CoPtNi6Si4 (Pm)

The starting structure is that of Ni2Si (Pnma), with 1/8 of the Ni replaced by Co and 1/8 of the Ni replaced by Pt in one ordered arrangement.

The geometry is from PBE (VASP, 450 eV cutoff) under symmetry constraints. Values from the machine-learned potential MACE-MPA-0 follow a separate relaxation.

Computing times, on virtual CPUs of a shared server
Method | k-points | One run
PBE (VASP) | 7×9×5 | 2.8 min on 8 CPUs
MACE-MPA-0 | n/a | under 1 s on 1 CPU
One run is the wall time to compute the 12-atom cell from scratch, at fixed geometry with those k-points, plus any analysis of its bands, orbitals and charges, which differs between methods.

The density of states is a broadened average over interpolated bands, and can be 20% or more from the value at the Fermi level itself. The properties listed below are for a state with no moment on Co or Ni.

The crystal is monoclinic (Pm). Its primitive cell in extended XYZ format, in Å:
12
Lattice="0 -0.028 5.1394 3.7207 0 0 0 7.2372 -0.0001" pbc="T T T"
Si 0 4.471 1.484
Si 1.86 2.851 3.698
Si 0 6.218 3.958
Si 1.86 0.845 1.046
Co 1.86 4.988 2.783
Ni 0 2.226 2.348
Ni 0 1.518 4.989
Ni 1.86 5.728 0.235
Ni 0 6.791 1.635
Ni 0 4.013 4.352
Ni 1.86 3.177 0.87
Pt 1.86 0.428 3.439

Formation energy (eV/atom): PBE gives −0.537, MACE-MPA-0 gives −0.532
Volume per atom (Å³): PBE gives 11.53, MACE-MPA-0 gives 11.41
Bulk modulus (GPa): MACE-MPA-0 gives 186
Density of states within 0.4 eV of E_F (states/eV per atom): PBE gives 0.44

It has no band gap in PBE, and the states at the Fermi level are mainly Ni d and Co d. The tight-binding model GFN1-xTB has no result, as its cell changes shape by over a third as it relaxes.

At 0 K, MACE-MPA-0 finds no imaginary vibration in a supercell of 48 atoms.